Trigonal TiNi3 from first principles

TiNi3 was modelled from NbNi3 (I4/mmm) by replacing Nb by Ti, then relaxing it anew from a structure of space group R-3m.

Method
VASP relaxed the cell in r2SCAN, with PBE PAW potentials (Ti_sv, Ni), a 450 eV cutoff, Gaussian smearing of 0.1 eV. A copy was also relaxed with PBEsol (VASP) and the machine-learned potential PET-OMat-S.

Computing times, on virtual CPUs of a shared Intel Xeon server
Method | k-points | One run
r2SCAN (VASP) | 8×8×8 | not given
r2SCAN (GPAW) | 8×8×8 | 17 min on 8 CPUs
PBEsol (VASP) | 8×8×8 | not given
revTPSS (VASP) | 8×8×8 | not given
OFR2 (VASP) | 8×8×8 | not given
PET-OMat-S | n/a | under 1 s on 1 CPU
One run is the wall time to compute the 12-atom cell from scratch, at fixed geometry with those k-points, plus any analysis of its bands, orbitals and charges, which differs between methods.

The properties listed below are for a state with no moment on Ni. The density of states is a broadened average over interpolated bands, and can be 20% or more from the value at the Fermi level itself.

Properties
Property | r2SCAN | PBEsol | PET-OMat-S
Formation energy (eV/atom) | −0.466 | −0.509 | −0.475
Volume per atom (Å³) | 11.41 | 11.25 | 11.67
Bulk modulus (GPa) | n/a | n/a | 196
Density of states within 0.4 eV of E_F (states/eV per atom) | 0.33 | 0.35 | n/a

It has no band gap in r2SCAN, and the states at the Fermi level are mainly Ni d.

Stability
At 0 K, PET-OMat-S finds no imaginary vibration in a supercell of 48 atoms.

Structure
Trigonal, R-3m (No. 166, hexagonal axes), with a = 5.055 Å, c = 18.564 Å
Ni 9e (0, 1/2, 0), 18h (0.1724, 0.3448, 0.1104)
Ti 3a (0, 0, 0), 6c (0, 0, 0.2190)